Relaxed structures: TaSnS2Se2

The amount of Cl in TaSnS2Se2 was varied, by putting it in place of one Se atom (next to 3 Ta) in cells of 54, 24 and 12 atoms. In each cell the atoms and the lattice relaxed.

TaSnS2Se2 (P3m1), relaxed in PBE+D3(BJ) (VASP):
{"group": "P3m1", "cell": {"a": 3.575, "c": 11.858}, "sites": [["S", "1b", "1/3", "2/3", 0.1384], ["S", "1c", "2/3", "1/3", 0.3687], ["Se", "1b", "1/3", "2/3", 0.6251], ["Se", "1c", "2/3", "1/3", 0.8691], ["Sn", "1a", 0, 0, 0.0108], ["Ta", "1a", 0, 0, 0.4878]]}

Cl substituting for Se (next to 3 Ta) in TaSnS2Se2 (P3m1), 5.56% Cl, relaxed in PBE+D3(BJ) (VASP):
54
Lattice="10.7568 -0.0077 0.0216 5.3851 -9.3118 0.0216 -5.4044 3.1202 -11.9297" pbc="T T T"
Sn 3.572 -6.198 -11.775
Sn 7.161 -6.2 -11.768
Sn 10.744 -6.201 -11.764
Sn 1.775 -3.095 -11.786
Sn 5.362 -3.096 -11.784
Sn 8.944 -3.096 -11.761
Sn -0.017 0.007 -11.79
Sn 3.563 0.01 -11.809
Sn 7.152 0.006 -11.784
S -0.018 -4.125 -10.268
S 3.569 -4.129 -10.271
S 7.147 -4.13 -10.255
S -1.816 -1.016 -10.277
S 1.773 -1.023 -10.286
S 5.349 -1.021 -10.293
S -3.606 2.082 -10.292
S -0.022 2.08 -10.28
S 3.563 2.077 -10.286
S 3.602 -1.992 -7.682
S 5.317 0.978 -7.682
S 7.014 -1.982 -7.58
S 1.832 1.009 -7.622
S 1.681 -5.106 -7.428
S 8.987 -5.145 -7.38
S -0.018 -2.102 -7.402
S -1.768 1.018 -7.36
S 5.409 -5.189 -7.338
Ta 3.448 -6.126 -6.202
Ta 10.73 -6.549 -6.113
Ta 7.399 -6.431 -6.083
Ta 5.21 -2.959 -6.092
Ta 2.07 -2.909 -6.135
Ta 8.61 -2.904 -6.099
Ta 0.302 -0.084 -6.105
Ta 3.624 -0.025 -6.101
Ta 6.958 0.068 -6.092
Cl 10.723 -4.124 -4.795
Se 5.401 -7.254 -4.569
Se 7.102 -4.165 -4.539
Se 8.948 -0.968 -4.539
Se 12.551 -7.22 -4.416
Se 3.561 -4.152 -4.438
Se 1.866 -1.05 -4.365
Se 5.365 -1.03 -4.389
Se 9.018 -7.302 -4.344
Se 7.184 -8.283 -1.527
Se 10.778 -8.292 -1.516
Se 14.361 -8.283 -1.511
Se 5.387 -5.187 -1.532
Se 8.976 -5.185 -1.541
Se 12.557 -5.183 -1.524
Se 3.603 -2.08 -1.538
Se 7.177 -2.077 -1.545
Se 10.768 -2.08 -1.541

Cl substituting for Se (next to 3 Ta) in TaSnS2Se2 (P3m1), 12.5% Cl, relaxed in PBE+D3(BJ) (VASP):
{"group": "P3m1", "cell": {"a": 7.183, "c": 11.892}, "sites": [["Cl", "1a", 0, 0, 0.5955], ["S", "1a", 0, 0, 0.1401], ["S", "1c", "2/3", "1/3", 0.3468], ["S", "3d", 0.0046, 0.5023, 0.137], ["S", "3d", 0.1654, 0.3307, 0.3802], ["Se", "1c", "2/3", "1/3", 0.8718], ["Se", "3d", 0.005, 0.5025, 0.6305], ["Se", "3d", 0.1644, 0.3289, 0.8699], ["Sn", "1b", "1/3", "2/3", 0.0066], ["Sn", "3d", 0.333, 0.1665, 0.0126], ["Ta", "1b", "1/3", "2/3", 0.4821], ["Ta", "3d", 0.3874, 0.1937, 0.4888]]}

Cl substituting for Se (next to 3 Ta) in TaSnS2Se2 (P3m1), 25% Cl, relaxed in PBE+D3(BJ) (VASP):
12
Lattice="3.5651 0 0 -1.7826 3.0875 0 0 0 23.8146" pbc="T T T"
Sn 0 0 0.121
S 0 2.058 1.64
S 1.783 1.029 4.406
Ta 0 0 5.731
Cl 0 2.058 7.353
Se 1.783 1.029 10.396
Sn 0 0 12.081
S 0 2.058 13.594
S 1.783 1.029 16.312
Ta 0 0 17.73
Se 0 2.058 19.364
Se 1.783 1.029 22.254
